Relaxed structures from a DFT study of interstitial K in SiO2 (P3221)

They can include metastable forms and reference structures, such as a clean host or a free molecule. Learned potentials proposed many of the starting structures, and made any amorphous part.

A periodic cell (1 K, 108 O and 54 Si atoms, charge +1), relaxed in r2SCAN:
163
Lattice="7.3794 -4.2605 -10.8317 0 8.521 -10.8317 7.3794 4.2605 10.8317" pbc="T T T"
O 5.844 5.055 -19.294
O 8.756 5.297 -17.4
O 5.763 3.679 -17.042
Si 6.257 2.318 -16.338
O 7.718 2.637 -15.728
O 7.688 6.005 -15.101
Si 8.675 2.074 -14.553
Si 6.233 6.247 -14.459
Si 11.163 6.22 -14.434
O 8.042 0.688 -14.037
O 10.619 4.828 -13.833
O 5.72 4.852 -13.832
O 8.736 3.099 -13.306
O 6.278 7.353 -13.281
O 11.269 7.289 -13.215
Si 7.234 0.111 -12.775
Si 4.758 4.27 -12.673
Si 9.667 4.25 -12.661
O 6.292 1.211 -12.076
O 8.726 5.413 -12.057
O 3.831 5.461 -12.087
O 8.368 -0.34 -11.701
O 5.643 3.673 -11.458
O 10.587 3.664 -11.468
O 8.17 7.924 -11.52
O 13.189 7.705 -11.371
O 3.048 7.874 -11.37
Si 8.776 -1.668 -10.933
Si 6.193 2.278 -10.859
Si 3.727 6.488 -10.851
Si 8.652 6.523 -10.885
Si 11.134 2.288 -10.83
O 7.639 2.518 -10.184
O 10.102 6.728 -10.216
O 5.164 6.799 -10.203
K 0.597 8.506 -9.966
O 7.648 -1.943 -9.77
O 5.187 1.703 -9.731
O 10.111 1.76 -9.695
O 2.787 5.837 -9.698
O 12.485 5.787 -9.693
O 7.63 6.032 -9.737
Si 6.189 6.266 -9.064
Si 6.185 -1.975 -9.046
Si 3.749 1.962 -9.043
Si 8.664 2.019 -9.036
Si 11.09 6.249 -9.04
Si 1.384 5.913 -8.927
O 3.047 9.16 -8.528
O 8.148 0.641 -8.376
O 5.668 4.872 -8.448
O 8.168 9.108 -8.357
O 10.578 4.94 -8.278
O 11.32 7.503 -8.054
O 3.882 3.048 -7.858
O 8.755 3.111 -7.854
O 1.439 7.219 -7.924
O 6.267 7.365 -7.882
O 6.182 -0.982 -7.8
Si 4.768 4.248 -7.262
Si 2.317 8.443 -7.262
Si 12.227 8.624 -7.344
Si 7.241 0.065 -7.174
Si 9.671 4.234 -7.157
Si 7.204 8.496 -7.213
O 11.203 1.122 -6.561
O 3.786 5.374 -6.65
O 13.738 5.42 -6.638
O 6.278 9.659 -6.588
O 11.271 9.716 -6.645
O 6.336 1.203 -6.507
O 8.703 5.358 -6.542
O 3.363 7.889 -6.18
O 8.194 -0.679 -6.106
O 3.24 -0.599 -6.066
O 5.714 3.715 -6.066
O 10.632 3.608 -6.011
O 8.106 7.865 -6.03
O 0.616 3.544 -5.821
Si 3.808 6.496 -5.486
Si 8.705 -2.053 -5.432
Si 3.781 -1.983 -5.443
Si 11.155 2.218 -5.371
Si 6.252 2.358 -5.39
Si 8.678 6.495 -5.404
Si 1.274 2.169 -5.31
O 5.278 6.655 -4.856
O 5.233 -1.755 -4.787
O 10.154 -1.792 -4.765
O 7.726 2.594 -4.794
O 10.155 6.768 -4.824
O 2.748 2.446 -4.719
O 12.614 2.386 -4.695
O 2.77 6.086 -4.32
O 12.629 6.094 -4.334
O 10.149 10.3 -4.275
O 10.141 1.719 -4.214
O 5.261 1.861 -4.21
O 7.736 5.946 -4.215
O 5.241 10.26 -4.248
Si 6.246 6.169 -3.656
Si 11.167 6.275 -3.662
Si 3.798 2.026 -3.57
Si 8.673 2.014 -3.622
Si 8.699 10.561 -3.614
Si 13.628 1.922 -3.52
O 8.08 0.645 -3.015
O 5.702 4.809 -2.991
O 10.645 4.888 -3.015
O 3.358 0.623 -2.889
O 8.185 9.188 -2.94
O 13.136 0.571 -2.79
O 8.725 3.134 -2.469
O 6.313 7.313 -2.526
O 11.21 7.382 -2.484
O 8.745 11.738 -2.48
O 3.789 3.137 -2.398
O 13.734 3.103 -2.412
Si 9.692 4.265 -1.862
Si 7.234 8.445 -1.868
Si 7.193 0.005 -1.826
Si 2.317 0.074 -1.801
Si 4.77 4.264 -1.788
Si 12.206 -0.128 -1.675
O 6.247 1.125 -1.153
O 8.775 5.39 -1.17
O 3.875 5.45 -1.174
O 6.184 9.5 -1.245
O 1.446 1.303 -1.133
O 11.278 0.985 -0.976
O 10.609 3.567 -0.74
O 8.146 7.864 -0.672
O 5.69 3.633 -0.619
Si 6.198 2.241 0.015
Si 11.103 2.247 0.016
Si 8.668 6.494 0
Si 6.155 10.462 0.022
O 2.813 2.684 0.639
O 12.526 2.663 0.641
O 7.65 2.462 0.669
O 5.196 6.798 0.681
O 10.111 6.771 0.661
O 7.605 10.427 0.772
O 7.645 5.995 1.149
O 5.182 1.729 1.173
O 10.118 1.799 1.208
Si 3.735 2.027 1.803
Si 8.651 1.989 1.844
Si 6.196 6.231 1.818
O 5.649 4.837 2.425
O 10.565 4.849 2.418
O 8.391 8.846 2.69
O 3.824 3.047 3.046
O 8.693 3.109 3.008
O 6.281 7.314 3.02
Si 4.755 4.235 3.633
Si 9.65 4.258 3.616
Si 7.226 8.4 3.737
O 8.729 5.404 4.279
O 5.708 3.645 4.794
Si 6.231 2.252 5.414
O 7.69 2.502 6.049
O 7.708 5.851 6.7

A periodic cell (1 K, 48 O and 24 Si atoms, net moment 1 μB), relaxed in HSE06:
73
Lattice="-4.9196 -8.521 0 -9.8392 0 0 0 0 -10.8317" pbc="T T T"
Si -8.185 -6.023 -10.758
Si -11.069 -2.235 -10.831
Si -13.444 -6.464 -10.719
O -11.873 -6.29 -10.284
O -4.905 -1.702 -10.268
O -9.737 -2.046 -9.973
O -6.877 -5.641 -9.946
O -2.456 -2.579 -9.852
O -9.345 -6.553 -9.738
O -7.22 -2.683 -9.618
O -4.448 -6.396 -9.335
Si -10.828 -6.457 -9.064
Si -3.833 -2.176 -9.14
Si -8.579 -2.24 -8.89
Si -5.951 -6.323 -8.806
O -6.549 -7.771 -8.428
O -11.152 -7.857 -8.331
O -4.378 -3.459 -8.35
O -3.594 -0.959 -8.117
O -10.894 -5.239 -8.03
O -8.349 -0.889 -8.046
O -8.968 -3.448 -7.917
O -5.994 -5.373 -7.51
Si -7.564 -8.432 -7.36
Si -12.274 -8.397 -7.289
Si -10.096 -4.212 -7.078
Si -5.072 -4.129 -7.062
O -13.113 -7.137 -6.753
O -8.491 -7.292 -6.706
O -11.199 -3.188 -6.507
O -6.018 -3.064 -6.342
O -1.8 -0.626 -6.194
O -3.955 -4.685 -6.036
O -6.621 -0.566 -6.038
O -9.337 -4.967 -5.884
Si -13.369 -6.151 -5.511
Si -1.3 -1.963 -5.457
Si -8.661 -6.345 -5.412
Si -6.155 -1.889 -5.253
O -9.614 -1.796 -4.987
O -7.236 -6.063 -4.726
O -4.708 -6.799 -4.637
O -12.043 -5.979 -4.62
O -4.72 -1.642 -4.575
O -9.637 -7.049 -4.348
O -2.214 -2.266 -4.167
O -7.211 -2.364 -4.145
Si -6.026 -6.523 -3.777
Si -8.738 -2.163 -3.677
Si -11.045 -6.741 -3.607
Si -3.642 -2.048 -3.462
O -11.591 -8.15 -3.051
O -9.241 -3.571 -3.058
O -6.378 -7.905 -3.031
O -5.781 -5.373 -2.696
O -4.03 -3.405 -2.706
O -8.911 -0.978 -2.62
O -10.668 -5.705 -2.393
O -3.521 -0.834 -2.382
Si -9.923 -4.377 -1.854
Si -12.842 -8.477 -1.807
Si -7.208 -8.468 -1.792
Si -4.93 -4.369 -1.785
O -10.957 -3.437 -1.061
O -7.819 -7.224 -0.954
O -6.014 -3.504 -0.98
K -10.144 -8.009 -0.889
O -7.027 -1.092 -0.894
O -3.972 -5.168 -0.78
O -8.778 -4.814 -0.787
O -1.491 -0.858 -0.77
O -13.831 -7.887 -0.536
Si -6.33 -2.247 -0.046

A periodic cell (1 K, 48 O and 24 Si atoms, charge +1), relaxed in DD-RSH-CAM:
73
Lattice="-4.9196 -8.521 0 -9.8392 0 0 0 0 -10.8317" pbc="T T T"
Si -13.424 -6.393 -10.784
Si -8.209 -6.036 -10.765
Si -6.354 -2.35 -10.817
Si -11.029 -2.141 -10.824
O -11.914 -6.26 -10.258
O -4.972 -1.784 -10.207
O -6.933 -5.673 -9.924
O -2.474 -2.445 -9.943
O -9.756 -1.959 -9.9
O -9.396 -6.555 -9.801
O -4.562 -6.634 -9.554
O -7.304 -2.732 -9.62
Si -10.836 -6.427 -9.084
Si -3.811 -2.154 -9.143
Si -5.965 -6.361 -8.853
Si -8.599 -2.217 -8.843
O -6.615 -7.721 -8.351
O -11.154 -7.788 -8.32
O -4.233 -3.458 -8.348
O -10.843 -5.193 -8.105
O -8.262 -0.871 -8.064
O -3.606 -0.93 -8.148
O -9.009 -3.366 -7.839
O -5.826 -5.365 -7.629
Si -7.59 -8.456 -7.323
Si -12.217 -8.397 -7.283
Si -10.102 -4.228 -7.078
Si -4.95 -4.145 -7.104
O -13.045 -7.184 -6.677
O -8.501 -7.407 -6.547
O -11.217 -3.278 -6.459
O -5.869 -3.092 -6.358
O -1.805 -0.731 -6.254
O -3.885 -4.733 -6.078
O -6.554 -0.623 -6.093
O -9.368 -5.052 -5.936
Si -3.584 -6.186 -5.501
Si -1.346 -2.029 -5.473
Si -8.752 -6.393 -5.346
Si -6.116 -1.932 -5.302
O -9.683 -1.871 -4.972
O -4.874 -6.758 -4.774
O -7.395 -6.079 -4.579
O -12.234 -6.034 -4.452
O -4.785 -1.62 -4.48
O -9.809 -7.007 -4.307
O -7.244 -2.389 -4.273
O -2.28 -2.273 -4.207
Si -6.075 -6.472 -3.784
Si -8.741 -2.264 -3.761
Si -11.128 -6.634 -3.499
Si -3.645 -2.007 -3.446
O -9.204 -3.618 -3.062
O -6.314 -7.82 -2.967
O -11.698 -7.956 -2.767
O -5.689 -5.315 -2.768
O -8.832 -1.081 -2.687
O -4.048 -3.3 -2.623
O -3.429 -0.794 -2.397
O -10.732 -5.604 -2.335
Si -7.156 -8.423 -1.783
Si -9.897 -4.334 -1.823
Si -4.933 -4.323 -1.794
Si -7.849 -0.203 -1.833
O -6.047 -3.542 -0.967
O -10.839 -3.328 -1.038
O -13.508 -7.642 -0.946
O -7.827 -7.232 -0.941
K -10.08 -8.145 -0.806
O -3.989 -5.097 -0.769
O -8.773 -4.838 -0.801
O -7.029 -1.174 -0.845
O -1.383 -0.776 -0.788

A periodic cell (1 K, 48 O and 24 Si atoms, net moment 1 μB), relaxed in DD-RSH-CAM:
73
Lattice="-4.9196 -8.521 0 -9.8392 0 0 0 0 -10.8317" pbc="T T T"
Si -11.094 -2.269 -10.821
Si -13.444 -6.511 -10.731
Si -8.159 -6.128 -10.747
O -11.91 -6.285 -10.262
O -5.098 -1.628 -10.16
O -2.654 -2.49 -10.093
O -6.938 -5.666 -9.877
O -9.387 -6.59 -9.812
O -7.465 -2.651 -9.807
O -9.979 -1.97 -9.733
O -4.495 -6.428 -9.402
Si -3.9 -2.091 -9.194
Si -10.824 -6.423 -9.101
Si -8.658 -2.169 -8.877
Si -5.944 -6.294 -8.791
O -11.145 -7.735 -8.258
O -6.507 -7.701 -8.314
O -4.343 -3.348 -8.334
O -10.781 -5.15 -8.163
O -3.531 -0.878 -8.239
O -8.248 -0.843 -8.103
O -8.928 -3.331 -7.832
O -5.913 -5.287 -7.567
Si -7.533 -8.45 -7.355
Si -12.223 -8.391 -7.273
Si -10.033 -4.21 -7.113
Si -4.981 -4.094 -7.082
O -8.443 -7.39 -6.605
O -13.095 -7.222 -6.648
O -11.155 -3.29 -6.469
O -1.821 -0.768 -6.271
O -3.843 -4.726 -6.164
O -5.875 -3.099 -6.248
O -6.555 -0.638 -6.099
O -9.282 -5.039 -5.995
Si -3.561 -6.153 -5.514
Si -1.358 -2.053 -5.469
Si -8.698 -6.386 -5.399
Si -6.166 -1.915 -5.231
O -9.739 -1.83 -4.901
O -4.846 -6.659 -4.736
O -7.364 -6.097 -4.592
O -12.166 -5.983 -4.532
O -9.773 -7.003 -4.413
O -4.842 -1.643 -4.396
O -2.346 -2.336 -4.257
O -7.322 -2.371 -4.25
Si -6.055 -6.409 -3.752
Si -8.787 -2.168 -3.669
Si -11.111 -6.709 -3.591
Si -3.657 -2.025 -3.421
O -11.583 -8.127 -3.039
O -9.26 -3.537 -2.982
O -6.266 -7.736 -2.895
O -5.758 -5.18 -2.797
O -8.873 -0.965 -2.653
O -3.98 -3.297 -2.528
O -3.391 -0.758 -2.46
O -10.676 -5.684 -2.414
Si -12.817 -8.476 -1.852
Si -7.084 -8.488 -1.779
Si -9.865 -4.437 -1.824
Si -4.91 -4.336 -1.751
K -10.077 -8.042 -0.983
O -6.966 -1.113 -1.038
O -1.335 -1.016 -0.958
O -8.67 -5.023 -0.925
O -10.782 -3.567 -0.856
O -5.943 -3.52 -0.867
O -7.706 -7.413 -0.765
O -4.029 -5.291 -0.842
O -13.686 -7.972 -0.486
Si -6.405 -2.229 -0.075

A periodic cell (48 O and 24 Si atoms), relaxed in DD-RSH-CAM:
72
Lattice="-4.9196 -8.521 0 -9.8392 0 0 0 0 -10.8317" pbc="T T T"
Si -13.479 -6.331 -10.82
Si -8.564 -6.326 -10.812
Si -1.2 -2.063 -10.823
Si -6.103 -2.048 -10.818
O -12.061 -6.104 -10.143
O -7.15 -6.078 -10.129
O -9.643 -1.795 -10.109
O -4.722 -1.774 -10.081
O -9.604 -6.77 -9.691
O -4.689 -6.743 -9.691
O -7.179 -2.501 -9.728
O -2.265 -2.52 -9.731
Si -11.018 -6.511 -9.012
Si -6.106 -6.512 -9.008
Si -3.654 -2.253 -9.006
Si -8.575 -2.234 -9.012
O -6.579 -7.86 -8.309
O -11.483 -7.835 -8.267
O -9.043 -3.569 -8.287
O -4.145 -3.6 -8.317
O -5.996 -5.367 -7.905
O -10.908 -5.332 -7.948
O -8.429 -1.076 -7.93
O -3.487 -1.127 -7.893
Si -9.98 -4.274 -7.211
Si -5.066 -4.28 -7.211
Si -7.51 -0.009 -7.193
Si -2.57 -0.029 -7.199
O -13.358 -7.45 -6.487
O -8.416 -7.468 -6.494
O -10.905 -3.199 -6.494
O -5.985 -3.188 -6.514
O -9.073 -4.993 -6.12
O -4.148 -4.968 -6.106
O -6.617 -0.72 -6.083
O -1.644 -0.708 -6.097
Si -8.59 -6.325 -5.401
Si -3.671 -6.305 -5.392
Si -11.022 -2.056 -5.392
Si -6.116 -2.062 -5.397
O -12.115 -6.037 -4.678
O -7.204 -6.044 -4.674
O -9.612 -1.824 -4.696
O -4.704 -1.806 -4.713
O -9.663 -6.79 -4.321
O -4.738 -6.762 -4.302
O -7.156 -2.526 -4.283
O -2.241 -2.493 -4.287
Si -11.05 -6.518 -3.595
Si -6.136 -6.507 -3.588
Si -8.565 -2.278 -3.586
Si -3.656 -2.255 -3.602
O -11.55 -7.861 -2.906
O -6.614 -7.855 -2.894
O -9.045 -3.627 -2.896
O -4.133 -3.604 -2.909
O -10.886 -5.396 -2.478
O -5.981 -5.376 -2.478
O -8.44 -1.145 -2.476
O -3.539 -1.115 -2.494
Si -9.965 -4.301 -1.785
Si -5.036 -4.293 -1.793
Si -7.528 -0.037 -1.792
Si -2.611 -0.028 -1.796
O -13.382 -7.495 -1.073
O -8.452 -7.466 -1.086
O -10.884 -3.203 -1.093
O -5.933 -3.199 -1.069
O -9.048 -4.98 -0.675
O -4.101 -4.992 -0.709
O -6.577 -0.713 -0.705
O -1.684 -0.722 -0.695

A periodic cell (1 K, 48 O and 24 Si atoms, net moment 1 μB), relaxed in HSE06:
73
Lattice="-4.9196 -8.521 0 -9.8392 0 0 0 0 -10.8317" pbc="T T T"
Si -11.093 -2.277 -10.813
Si -13.434 -6.493 -10.7
Si -8.121 -6.071 -10.75
O -11.856 -6.312 -10.299
O -5.052 -1.607 -10.203
O -2.626 -2.55 -10.032
O -6.852 -5.621 -9.911
O -9.324 -6.553 -9.761
O -7.385 -2.675 -9.736
O -9.934 -2.01 -9.747
O -4.426 -6.414 -9.311
Si -3.911 -2.136 -9.178
Si -10.802 -6.449 -9.083
Si -5.928 -6.317 -8.777
Si -8.632 -2.215 -8.843
O -6.537 -7.761 -8.405
O -4.424 -3.435 -8.392
O -11.112 -7.825 -8.304
O -10.864 -5.189 -8.1
O -3.573 -0.956 -8.144
O -8.3 -0.867 -8.035
O -8.903 -3.429 -7.832
O -5.967 -5.369 -7.48
Si -7.566 -8.429 -7.359
Si -12.234 -8.376 -7.271
Si -10.091 -4.202 -7.085
Si -5.058 -4.103 -7.073
O -8.5 -7.297 -6.704
O -13.072 -7.115 -6.74
O -11.213 -3.179 -6.55
O -5.992 -3.046 -6.334
O -1.822 -0.627 -6.184
O -3.9 -4.64 -6.083
O -6.592 -0.554 -6.016
O -9.399 -4.994 -5.877
Si -3.528 -6.108 -5.526
Si -1.316 -1.976 -5.476
Si -8.698 -6.36 -5.405
Si -6.159 -1.89 -5.231
O -9.628 -1.824 -5.012
O -4.759 -6.728 -4.711
O -7.297 -6.06 -4.687
O -12.073 -5.94 -4.589
O -4.748 -1.658 -4.503
O -9.684 -7.077 -4.36
O -7.239 -2.386 -4.158
O -2.224 -2.299 -4.189
Si -6.032 -6.465 -3.785
Si -8.766 -2.188 -3.692
Si -11.078 -6.739 -3.609
Si -3.621 -2.047 -3.437
O -11.618 -8.153 -3.066
O -9.284 -3.588 -3.065
O -6.315 -7.837 -2.994
O -5.773 -5.272 -2.754
O -3.961 -3.373 -2.609
O -8.944 -1 -2.644
O -10.675 -5.734 -2.381
O -3.463 -0.797 -2.406
Si -12.887 -8.462 -1.865
Si -7.121 -8.497 -1.79
Si -9.879 -4.437 -1.844
Si -4.913 -4.355 -1.761
O -7.026 -1.083 -1
K -10.116 -8.011 -0.95
O -8.658 -4.933 -0.9
O -10.84 -3.557 -0.911
O -5.978 -3.495 -0.933
O -1.357 -0.979 -0.905
O -7.714 -7.349 -0.823
O -3.998 -5.229 -0.783
O -13.773 -7.938 -0.484
Si -6.401 -2.213 -0.078

A periodic cell (1 K, 48 O and 24 Si atoms, charge +1), relaxed in DD-RSH-CAM:
73
Lattice="-4.9196 -8.521 0 -9.8392 0 0 0 0 -10.8317" pbc="T T T"
Si -13.435 -6.379 -10.812
Si -8.198 -6.085 -10.808
O -11.918 -6.29 -10.299
O -4.978 -1.686 -10.24
O -6.949 -5.672 -9.951
O -2.499 -2.404 -10.02
O -9.396 -6.626 -9.87
O -9.775 -1.99 -9.867
O -7.295 -2.707 -9.672
O -4.564 -6.616 -9.573
Si -3.817 -2.104 -9.196
Si -10.825 -6.459 -9.137
Si -5.971 -6.342 -8.877
Si -8.578 -2.236 -8.855
O -6.608 -7.702 -8.361
O -4.267 -3.418 -8.431
O -11.162 -7.789 -8.331
O -10.796 -5.202 -8.183
O -3.583 -0.922 -8.163
O -8.254 -0.897 -8.063
O -8.931 -3.415 -7.862
O -5.837 -5.328 -7.666
Si -7.569 -8.452 -7.335
Si -12.224 -8.4 -7.294
Si -4.947 -4.107 -7.167
Si -10.069 -4.249 -7.134
O -13.075 -7.197 -6.7
O -11.176 -3.267 -6.553
O -8.484 -7.419 -6.544
O -5.842 -3.063 -6.382
O -1.769 -0.726 -6.281
O -3.85 -4.708 -6.181
O -6.552 -0.602 -6.092
O -9.393 -5.079 -5.962
Si -3.587 -6.148 -5.561
Si -1.321 -2.046 -5.529
Si -8.756 -6.402 -5.353
Si -6.099 -1.915 -5.316
O -9.665 -1.898 -5.005
O -4.88 -6.662 -4.8
O -7.412 -6.066 -4.57
O -12.22 -5.988 -4.533
O -4.775 -1.603 -4.484
O -9.818 -7.016 -4.317
O -7.225 -2.39 -4.29
O -2.274 -2.323 -4.285
Si -6.078 -6.443 -3.793
Si -8.727 -2.272 -3.784
Si -11.157 -6.614 -3.553
Si -3.613 -2.035 -3.489
O -9.195 -3.624 -3.085
O -6.275 -7.821 -3.013
O -11.766 -7.924 -2.836
O -5.722 -5.31 -2.741
O -4.024 -3.337 -2.686
O -8.839 -1.089 -2.712
O -10.759 -5.594 -2.382
O -3.352 -0.842 -2.431
Si -9.89 -4.354 -1.855
Si -7.886 -0.17 -1.868
Si -7.088 -8.453 -1.822
Si -4.931 -4.302 -1.811
K -10.046 -8.125 -0.996
O -13.562 -7.607 -0.998
O -7.768 -7.283 -0.958
O -6.014 -3.455 -1.011
O -10.807 -3.356 -1.033
O -8.762 -4.905 -0.865
O -7.04 -1.101 -0.867
O -3.997 -5.063 -0.771
O -1.289 -0.799 -0.844
Si -6.347 -2.276 -0.02
Si -11.008 -2.151 -0.013

A periodic cell (1 K, 48 O and 24 Si atoms, charge +1), relaxed in HSE06:
73
Lattice="-4.9196 -8.521 0 -9.8392 0 0 0 0 -10.8317" pbc="T T T"
Si -13.42 -6.368 -10.772
Si -8.19 -5.99 -10.769
Si -6.339 -2.332 -10.813
Si -11.01 -2.126 -10.827
O -11.873 -6.271 -10.301
O -4.901 -1.784 -10.271
O -6.866 -5.65 -9.96
O -9.667 -1.987 -9.972
O -2.401 -2.485 -9.866
O -9.344 -6.544 -9.754
O -4.511 -6.67 -9.496
O -7.208 -2.741 -9.54
Si -10.823 -6.452 -9.076
Si -3.796 -2.198 -9.139
Si -5.957 -6.393 -8.844
Si -8.571 -2.251 -8.832
O -11.147 -7.869 -8.377
O -6.647 -7.78 -8.415
O -4.27 -3.54 -8.401
O -10.922 -5.24 -8.05
O -3.643 -0.998 -8.08
O -8.318 -0.899 -8.001
O -9.012 -3.45 -7.876
O -5.872 -5.427 -7.565
Si -7.624 -8.453 -7.321
Si -12.235 -8.387 -7.286
Si -10.151 -4.228 -7.064
Si -5.005 -4.149 -7.104
O -13.036 -7.099 -6.755
O -8.558 -7.348 -6.615
O -11.264 -3.205 -6.513
O -5.946 -3.041 -6.432
O -1.81 -0.635 -6.184
O -3.938 -4.668 -6.01
O -6.579 -0.544 -6.026
O -9.435 -5.013 -5.86
Si -3.559 -6.15 -5.512
Si -1.319 -1.981 -5.467
Si -8.747 -6.372 -5.347
Si -6.103 -1.902 -5.308
O -9.61 -1.868 -5.037
O -4.798 -6.821 -4.743
O -7.336 -6.05 -4.645
O -4.708 -1.619 -4.559
O -12.157 -5.986 -4.5
O -9.739 -7.053 -4.256
O -7.178 -2.392 -4.21
O -2.194 -2.269 -4.147
Si -6.054 -6.525 -3.8
Si -8.718 -2.287 -3.77
Si -11.107 -6.658 -3.504
Si -3.62 -2.032 -3.452
O -9.196 -3.678 -3.113
O -6.355 -7.912 -3.042
O -11.725 -7.997 -2.808
O -5.691 -5.413 -2.706
O -4.053 -3.37 -2.696
O -8.886 -1.123 -2.656
O -10.734 -5.649 -2.288
O -3.481 -0.84 -2.342
Si -7.189 -8.423 -1.786
Si -9.918 -4.325 -1.831
Si -4.954 -4.333 -1.792
Si -7.895 -0.198 -1.829
O -10.901 -3.275 -1.12
O -13.573 -7.575 -1.007
O -7.853 -7.158 -1.018
O -6.109 -3.499 -1.042
K -10.102 -8.098 -0.8
O -7.075 -1.12 -0.771
O -4.006 -5.013 -0.682
O -8.796 -4.746 -0.741
O -1.407 -0.707 -0.715

A periodic cell (1 K, 48 O and 24 Si atoms, atomic moments summing to 0.5 μB), relaxed in HSE06:
73
Lattice="-4.9196 -8.521 0 -9.8392 0 0 0 0 -10.8317" pbc="T T T"
Si -8.182 -6.022 -10.76
Si -11.069 -2.235 -10.83
Si -13.443 -6.463 -10.719
O -11.871 -6.292 -10.288
O -4.906 -1.701 -10.268
O -9.738 -2.049 -9.972
O -6.874 -5.642 -9.947
O -2.458 -2.578 -9.852
O -9.343 -6.553 -9.742
O -7.221 -2.683 -9.619
O -4.446 -6.395 -9.336
Si -10.826 -6.459 -9.067
Si -3.835 -2.176 -9.14
Si -8.579 -2.241 -8.889
Si -5.949 -6.322 -8.805
O -6.549 -7.77 -8.427
O -11.153 -7.857 -8.334
O -4.38 -3.457 -8.348
O -3.594 -0.96 -8.117
O -10.892 -5.24 -8.035
O -8.346 -0.889 -8.049
O -8.971 -3.446 -7.915
O -5.992 -5.373 -7.509
Si -7.566 -8.432 -7.361
Si -12.274 -8.396 -7.291
Si -10.1 -4.212 -7.079
Si -5.073 -4.128 -7.059
O -13.11 -7.136 -6.753
O -8.491 -7.291 -6.708
O -11.2 -3.187 -6.508
O -6.017 -3.062 -6.338
O -1.802 -0.627 -6.195
O -3.955 -4.685 -6.034
O -6.622 -0.566 -6.038
O -9.34 -4.969 -5.888
Si -13.366 -6.15 -5.51
Si -1.3 -1.962 -5.457
Si -8.661 -6.345 -5.412
Si -6.156 -1.887 -5.25
O -9.615 -1.797 -4.984
O -7.238 -6.065 -4.725
O -4.707 -6.797 -4.637
O -12.042 -5.981 -4.616
O -4.721 -1.641 -4.573
O -9.636 -7.05 -4.346
O -2.215 -2.265 -4.168
O -7.211 -2.362 -4.142
Si -6.026 -6.524 -3.779
Si -8.738 -2.164 -3.676
Si -11.044 -6.744 -3.605
Si -3.642 -2.048 -3.462
O -9.241 -3.57 -3.056
O -11.59 -8.153 -3.046
O -6.379 -7.904 -3.029
O -5.779 -5.374 -2.698
O -4.033 -3.403 -2.705
O -8.911 -0.977 -2.62
O -10.666 -5.707 -2.393
O -3.521 -0.833 -2.382
Si -9.924 -4.378 -1.854
Si -12.843 -8.478 -1.806
Si -7.208 -8.468 -1.79
Si -4.931 -4.37 -1.786
O -10.957 -3.437 -1.061
O -7.819 -7.225 -0.952
O -6.012 -3.503 -0.981
K -10.143 -8.011 -0.89
O -7.026 -1.089 -0.892
O -3.973 -5.171 -0.783
O -8.777 -4.815 -0.79
O -1.492 -0.86 -0.77
O -13.833 -7.887 -0.537
Si -6.33 -2.246 -0.047

A periodic cell (1 K, 48 O and 24 Si atoms, charge +1), relaxed in DD-RSH-CAM:
73
Lattice="-4.9196 -8.521 0 -9.8392 0 0 0 0 -10.8317" pbc="T T T"
Si -13.425 -6.398 -10.801
Si -8.234 -6.009 -10.791
Si -6.334 -2.373 -10.817
Si -11.024 -2.108 -10.804
O -11.937 -6.241 -10.228
O -4.941 -1.815 -10.211
O -6.957 -5.651 -9.95
O -9.72 -1.928 -9.92
O -9.415 -6.528 -9.818
O -2.422 -2.394 -9.849
O -4.613 -6.651 -9.613
O -7.29 -2.741 -9.618
Si -10.845 -6.432 -9.072
Si -3.805 -2.17 -9.109
Si -6.002 -6.372 -8.883
Si -8.59 -2.231 -8.841
O -11.17 -7.828 -8.368
O -6.683 -7.733 -8.406
O -4.238 -3.514 -8.378
O -3.649 -0.981 -8.055
O -10.846 -5.246 -8.03
O -8.25 -0.907 -8.026
O -9.035 -3.385 -7.849
O -5.834 -5.404 -7.634
Si -12.198 -8.416 -7.276
Si -7.618 -8.448 -7.318
Si -4.965 -4.171 -7.115
Si -10.113 -4.227 -7.044
O -12.994 -7.183 -6.666
O -8.526 -7.359 -6.584
O -11.22 -3.253 -6.443
O -5.891 -3.092 -6.403
O -1.796 -0.677 -6.239
O -3.92 -4.748 -6.053
O -6.541 -0.623 -6.064
O -9.379 -5.013 -5.869
Si -13.417 -6.201 -5.496
Si -1.332 -1.988 -5.473
Si -8.749 -6.376 -5.34
Si -6.114 -1.957 -5.306
O -9.658 -1.849 -4.994
O -4.872 -6.802 -4.804
O -7.37 -6.084 -4.606
O -4.768 -1.669 -4.506
O -12.239 -6.049 -4.433
O -9.775 -7.001 -4.274
O -7.237 -2.397 -4.254
O -2.258 -2.228 -4.203
Si -6.056 -6.48 -3.807
Si -8.742 -2.253 -3.758
Si -11.119 -6.648 -3.494
Si -3.633 -1.995 -3.449
O -6.308 -7.82 -2.983
O -9.238 -3.587 -3.045
O -11.675 -7.99 -2.787
O -5.641 -5.31 -2.816
O -8.83 -1.087 -2.661
O -4.022 -3.277 -2.609
O -3.442 -0.772 -2.408
O -10.744 -5.592 -2.348
Si -7.166 -8.4 -1.799
Si -9.939 -4.31 -1.819
Si -4.908 -4.324 -1.817
Si -7.82 -0.222 -1.831
O -13.474 -7.643 -0.97
O -7.847 -7.189 -0.987
O -6.029 -3.556 -0.985
O -10.877 -3.314 -1.007
K -10.068 -8.164 -0.777
O -3.966 -5.106 -0.803
O -8.805 -4.803 -0.804
O -7.005 -1.183 -0.829
O -1.415 -0.758 -0.787
